Monoclinic HfZr6VN8 from first principles

HfZr6VN8 was built from HfZr6TiN8 (P2/m; itself made from ZrN by substitution) by replacing Ti by V.

PBEsol: plane-wave DFT (VASP), gave the structure
PET-OMat-S: machine-learned potential, relaxed for itself
r2SCAN: meta-GGA DFT (VASP), relaxed for itself

Computing times, on virtual CPUs of a shared server
Method | k-points | One run
PBEsol (VASP) | 6×10×3 | 4.1 min on 12 CPUs
r2SCAN (VASP) | 6×10×3 | 11 min on 16 CPUs
PET-OMat-S | n/a | under 1 s on 1 CPU
One run is the wall time to compute the 16-atom cell from scratch, at fixed geometry with those k-points, plus any analysis of its bands, orbitals and charges, which differs between methods.

The density of states is a broadened average over interpolated bands, and can be 20% or more from the value at the Fermi level itself. The spins were started parallel, and another order may lie lower.

The crystal is monoclinic (P2/m). Its primitive cell in fractional coordinates:
a, b, c = 5.512, 3.185, 10.533 Å; α, β, γ = 90°, 99.89°, 90°
N 0.6224 0 0.8707
N 0.3717 0.5 0.6176
N 0.1257 0 0.3847
N 0.8743 0.5 0.1282
N 0.1257 0.5 0.8718
N 0.8743 0 0.6153
N 0.6283 0.5 0.3824
N 0.3776 0 0.1293
V 0 0.5 0.5
Zr 0.2433 0 0.7417
Zr 0.7567 0 0.2583
Zr 0.5 0.5 0
Zr 0.7539 0.5 0.747
Zr 0.2461 0.5 0.253
Zr 0 0 0
Hf 0.5 0 0.5

At 0 K, PET-OMat-S finds it unstable, with imaginary vibration in a supercell of 32 atoms (down to 154i cm⁻¹).

Property | PBEsol | PET-OMat-S | r2SCAN
Formation energy (eV/atom) | −1.848 | −1.697 | n/a
Spin moment per atom (μB) | 0.07 | n/a | 0.12
Volume per atom (Å³) | 11.39 | 11.73 | n/a
Bulk modulus (GPa) | n/a | 237 | n/a
Density of states within 0.4 eV of E_F (states/eV per atom) | 0.36 | n/a | 0.29

It has no band gap in PBEsol, and the states at the Fermi level are mainly Zr d and V d.